Relaxed structures: MoAg

In MoAg, one Mo atom in 16 was replaced by Ti, Nb or W. All runs used one cell of 32 atoms, in which the atoms and the lattice relaxed.

Ti substituting for Mo in MoAg (P21/m), 1 in 16, relaxed in PBEsol:
32
Lattice="0 -8.2 0 6.4991 0 5.0356 -4.1814 4.1 6.3547" pbc="T T T"
Ag -0.179 -5.125 2.216
Ag -0.174 -1.025 2.245
Ag 4.009 -7.198 3.139
Ag 4.009 -3.052 3.139
Ag 1.335 -3.077 3.458
Ag 1.335 1.027 3.458
Ag -1.332 -3.083 3.803
Ag -1.332 1.033 3.803
Mo 5.495 -5.125 4.506
Mo 5.532 -1.025 4.518
Mo 2.897 -5.125 4.823
Mo 2.825 -1.025 4.837
Ti 0.227 -5.125 5.093
Mo 0.161 -1.025 5.178
Mo -2.486 -1.025 5.494
Mo -2.52 3.075 5.495
Mo 4.818 -7.182 5.91
Mo 4.818 -3.068 5.91
Mo 2.122 -3.082 6.214
Mo 2.122 1.032 6.214
Mo -0.537 -3.048 6.588
Mo -0.537 0.998 6.588
Mo -3.197 -3.065 6.875
Mo -3.197 1.015 6.875
Ag 3.65 -5.125 7.599
Ag 3.648 -1.025 7.596
Ag 0.978 -5.125 7.905
Ag 0.98 -1.025 7.947
Ag -1.688 3.075 8.239
Ag -1.687 -1.025 8.276
Ag 2.494 -3.073 9.152
Ag 2.494 1.023 9.152

Nb substituting for Mo in MoAg (P21/m), 1 in 16, relaxed in PBEsol:
32
Lattice="0 -8.2074 0 6.5156 0 5.0469 -4.1841 4.1037 6.3587" pbc="T T T"
Ag -0.181 -5.13 2.213
Ag -0.173 -1.026 2.233
Ag 4.021 -7.193 3.147
Ag 4.021 -3.066 3.147
Ag 1.347 -3.062 3.454
Ag 1.347 1.01 3.454
Ag -1.335 -3.065 3.795
Ag -1.335 1.014 3.795
Mo 5.517 -5.13 4.514
Mo 5.533 -1.026 4.523
Mo 2.886 -5.13 4.845
Mo 2.848 -1.026 4.846
Nb 0.199 -5.13 5.112
Mo 0.173 -1.026 5.181
Mo -2.503 -1.026 5.503
Mo -2.513 3.078 5.505
Mo 4.831 -7.186 5.912
Mo 4.831 -3.074 5.912
Mo 2.146 -3.076 6.232
Mo 2.146 1.024 6.232
Mo -0.528 -3.041 6.593
Mo -0.528 0.989 6.593
Mo -3.201 -3.07 6.882
Mo -3.201 1.018 6.882
Ag 3.666 -5.13 7.616
Ag 3.661 -1.026 7.608
Ag 0.992 -5.13 7.934
Ag 0.989 -1.026 7.956
Ag -1.677 3.078 8.245
Ag -1.69 -1.026 8.288
Ag 2.507 -3.078 9.169
Ag 2.507 1.026 9.169

W substituting for Mo in MoAg (P21/m), 1 in 16, relaxed in PBEsol:
32
Lattice="0 -8.174 0 6.5265 0 5.0411 -4.1947 4.087 6.356" pbc="T T T"
Ag -0.179 -5.109 2.238
Ag -0.18 -1.022 2.237
Ag 4.026 -7.152 3.139
Ag 4.026 -3.065 3.139
Ag 1.345 -3.065 3.46
Ag 1.345 1.022 3.46
Ag -1.335 -3.066 3.795
Ag -1.335 1.023 3.795
Mo 5.541 -5.109 4.515
Mo 5.531 -1.022 4.513
Mo 2.86 -5.109 4.835
Mo 2.85 -1.022 4.844
W 0.186 -5.109 5.159
Mo 0.173 -1.022 5.172
Mo -2.512 -1.022 5.501
Mo -2.501 3.065 5.496
Mo 4.841 -7.155 5.901
Mo 4.841 -3.062 5.901
Mo 2.149 -3.072 6.221
Mo 2.149 1.028 6.221
Mo -0.521 -3.059 6.564
Mo -0.521 1.016 6.564
Mo -3.205 -3.067 6.882
Mo -3.205 1.023 6.882
Ag 3.666 -5.109 7.599
Ag 3.667 -1.022 7.603
Ag 0.984 -5.109 7.935
Ag 0.991 -1.022 7.938
Ag -1.693 -1.022 8.261
Ag -1.695 3.065 8.263
Ag 2.51 -3.068 9.161
Ag 2.51 1.024 9.161
